Crystal record: BaNaAgSnSe4 (C2)

BaNaAgSnSe4 was modelled from BaAg2SnSe4 (I222) by replacing 50% of the Ag by Na in an ordered pattern.

Structure relaxed by PBE in our DFT code. Also run on that structure: the hybrid HSE06@PBE (GPAW). Relaxed separately: the machine-learned potential PET-OMat-S+D3(BJ) and r2SCAN (our DFT code).

Computing times, on virtual CPUs of a shared Intel Xeon (Granite Rapids) server
Method | k-points | One run
PBE (our DFT code) | 5×5×5 | 69 s on 1 CPU
r2SCAN (our DFT code) | 5×5×5 | 3 min on 1 CPU
HSE06@PBE (GPAW) | 3×3×3 | not given
PET-OMat-S+D3(BJ) | n/a | under 1 s on 1 CPU
One run is the wall time to compute the 8-atom cell from scratch, at fixed geometry with those k-points, plus any analysis of its bands, orbitals and charges, which differs between methods.

The HSE06@PBE k-mesh misses a band edge, which was reached by a step of 0.09 eV along the PBE bands.

Monoclinic, C2 (No. 5), with a = 10.624 Å, b = 8.455 Å, c = 7.517 Å, β = 134.9°
Se 4c (0.3113, 0.172, 0.603), 4c (0.2083, 0.327, 0.020)
Na 2b (0, 0.254, 1/2)
Ag 2b (0, 0.747, 1/2)
Sn 2a (0, 0.500, 0)
Ba 2a (0, 0, 0)

Ag has 4 Se at 2.69 to 2.70 Å; Sn has 4 Se at 2.57 Å.

Band gap (eV): PBE gives 0.68, HSE06@PBE gives 1.54, r2SCAN gives 1.19
Formation energy (eV/atom): PBE gives −0.936, PET-OMat-S+D3(BJ) gives −0.927
Volume per atom (Å³): PBE gives 29.92, PET-OMat-S+D3(BJ) gives 28.37, r2SCAN gives 29.23
Bulk modulus (GPa): PBE gives 30, PET-OMat-S+D3(BJ) gives 33
Harmonic-mean electron mass (m_e): PBE gives 0.219
Harmonic-mean hole mass (m_e): PBE gives 0.98
Shear modulus (GPa): PBE gives 11, PET-OMat-S+D3(BJ) gives 15
Debye temperature from elasticity (K): PBE gives 159, PET-OMat-S+D3(BJ) gives 183

In PBE the gap is indirect; the valence edge is mainly Se p and Ag d; the conduction edge is mainly Se p and Se s.

At 0 K, PBE finds no imaginary vibration at the zone centre.